Relaxed structures: CaMg2Ir

Biaxial strain was applied to CaMg2Ir in the (001) plane. Positive strain is tensile. Indices refer to the conventional cell of the ordered crystal (Cmcm). The atoms and the rest of the lattice relaxed, so that the only stress is the imposed one.

CaMg2Ir (Cmcm), relaxed in PBEsol (VASP):
{"group": "Cmcm", "cell": {"a": 4.223, "b": 10.219, "c": 8.01}, "sites": [["Ca", "4c", 0, 0.0564, 0.75], ["Ir", "4c", 0, 0.2348, 0.25], ["Mg", "8f", 0, 0.3396, 0.5611]]}

CaMg2Ir (Cmcm), -1% biaxial strain in the (001) plane, relaxed in r2SCAN (VASP):
{"group": "Cmcm", "cell": {"a": 4.201, "b": 10.28, "c": 8.068}, "sites": [["Ca", "4c", 0, 0.055, 0.75], ["Ir", "4c", 0, 0.2356, 0.25], ["Mg", "8f", 0, 0.3375, 0.5619]]}

CaMg2Ir (Cmcm), -1% biaxial strain in the (001) plane, relaxed in PBEsol (VASP):
{"group": "Cmcm", "cell": {"a": 4.181, "b": 10.117, "c": 8.077}, "sites": [["Ca", "4c", 0, 0.0556, 0.75], ["Ir", "4c", 0, 0.2363, 0.25], ["Mg", "8f", 0, 0.3401, 0.561]]}

CaMg2Ir (Cmcm), -0.5% biaxial strain in the (001) plane, relaxed in r2SCAN (VASP):
{"group": "Cmcm", "cell": {"a": 4.222, "b": 10.332, "c": 8.036}, "sites": [["Ca", "4c", 0, 0.0552, 0.75], ["Ir", "4c", 0, 0.235, 0.25], ["Mg", "8f", 0, 0.3371, 0.5619]]}

CaMg2Ir (Cmcm), -0.5% biaxial strain in the (001) plane, relaxed in PBEsol (VASP):
{"group": "Cmcm", "cell": {"a": 4.202, "b": 10.168, "c": 8.043}, "sites": [["Ca", "4c", 0, 0.056, 0.75], ["Ir", "4c", 0, 0.2356, 0.25], ["Mg", "8f", 0, 0.3398, 0.5611]]}

CaMg2Ir (Cmcm), +0.5% biaxial strain in the (001) plane, relaxed in r2SCAN (VASP):
{"group": "Cmcm", "cell": {"a": 4.265, "b": 10.435, "c": 7.971}, "sites": [["Ca", "4c", 0, 0.0558, 0.75], ["Ir", "4c", 0, 0.2336, 0.25], ["Mg", "8f", 0, 0.3364, 0.562]]}

CaMg2Ir (Cmcm), +0.5% biaxial strain in the (001) plane, relaxed in PBEsol (VASP):
{"group": "Cmcm", "cell": {"a": 4.244, "b": 10.27, "c": 7.977}, "sites": [["Ca", "4c", 0, 0.0567, 0.75], ["Ir", "4c", 0, 0.234, 0.25], ["Mg", "8f", 0, 0.3393, 0.5611]]}

CaMg2Ir (Cmcm), +1% biaxial strain in the (001) plane, relaxed in r2SCAN (VASP):
{"group": "Cmcm", "cell": {"a": 4.286, "b": 10.487, "c": 7.939}, "sites": [["Ca", "4c", 0, 0.0561, 0.75], ["Ir", "4c", 0, 0.2327, 0.25], ["Mg", "8f", 0, 0.336, 0.5619]]}

CaMg2Ir (Cmcm), +1% biaxial strain in the (001) plane, relaxed in PBEsol (VASP):
{"group": "Cmcm", "cell": {"a": 4.265, "b": 10.321, "c": 7.944}, "sites": [["Ca", "4c", 0, 0.0571, 0.75], ["Ir", "4c", 0, 0.2331, 0.25], ["Mg", "8f", 0, 0.339, 0.5611]]}

CaMg2Ir (Cmcm), +1% biaxial strain in the (001) plane, other dimensions held, relaxed in r2SCAN (VASP):
{"group": "Cmcm", "cell": {"a": 4.286, "b": 10.487, "c": 8.003}, "sites": [["Ca", "4c", 0, 0.0553, 0.75], ["Ir", "4c", 0, 0.2339, 0.25], ["Mg", "8f", 0, 0.3352, 0.5624]]}

CaMg2Ir (Cmcm), +1% biaxial strain in the (001) plane, other dimensions held, relaxed in PBEsol (VASP):
{"group": "Cmcm", "cell": {"a": 4.265, "b": 10.321, "c": 8.01}, "sites": [["Ca", "4c", 0, 0.0563, 0.75], ["Ir", "4c", 0, 0.2343, 0.25], ["Mg", "8f", 0, 0.3382, 0.5615]]}
